Relaxed structures: SiGe

In SiGe, one Ge atom in 16 (next to 4 Si) was replaced by Sb or Bi. All runs used one cell of 32 atoms, in which the atoms and the lattice relaxed.

Sb substituting for Ge (next to 4 Si) in SiGe (P3m1), 1 in 16, relaxed in PBE (GPAW):
{"group": "P3m1", "cell": {"a": 7.99, "c": 12.994}, "sites": [["Ge", "1b", "1/3", "2/3", 0.6544], ["Ge", "1b", "1/3", "2/3", 0.8468], ["Ge", "1c", "2/3", "1/3", 0.588], ["Ge", "3d", 0.1667, 0.3335, 0.5895], ["Ge", "3d", 0.334, 0.167, 0.6551], ["Ge", "3d", 0.3345, 0.1672, 0.8488], ["Ge", "3d", 0.5016, 0.0031, 0.1577], ["Sb", "1a", 0, 0, 0.1549], ["Si", "1a", 0, 0, 0.3569], ["Si", "1c", "2/3", "1/3", 0.0926], ["Si", "1c", "2/3", "1/3", 0.401], ["Si", "1c", "2/3", "1/3", 0.9113], ["Si", "3d", 0.1671, 0.3342, 0.9084], ["Si", "3d", 0.1685, 0.3371, 0.4028], ["Si", "3d", 0.1769, 0.3537, 0.0891], ["Si", "3d", 0.5, 0, 0.3466]]}

Bi substituting for Ge (next to 4 Si) in SiGe (P3m1), 1 in 16, relaxed in PBE (GPAW):
{"group": "P3m1", "cell": {"a": 8.014, "c": 13.027}, "sites": [["Bi", "1a", 0, 0, 0.1552], ["Ge", "1b", "1/3", "2/3", 0.654], ["Ge", "1b", "1/3", "2/3", 0.8449], ["Ge", "1c", "2/3", "1/3", 0.5879], ["Ge", "3d", 0.1669, 0.3338, 0.5908], ["Ge", "3d", 0.3344, 0.1672, 0.6552], ["Ge", "3d", 0.3348, 0.1674, 0.849], ["Ge", "3d", 0.501, 0.0019, 0.1573], ["Si", "1a", 0, 0, 0.3626], ["Si", "1c", "2/3", "1/3", 0.0926], ["Si", "1c", "2/3", "1/3", 0.4006], ["Si", "1c", "2/3", "1/3", 0.9113], ["Si", "3d", 0.0011, 0.5006, 0.3465], ["Si", "3d", 0.1678, 0.3356, 0.9069], ["Si", "3d", 0.169, 0.3379, 0.4045], ["Si", "3d", 0.1805, 0.361, 0.0867]]}
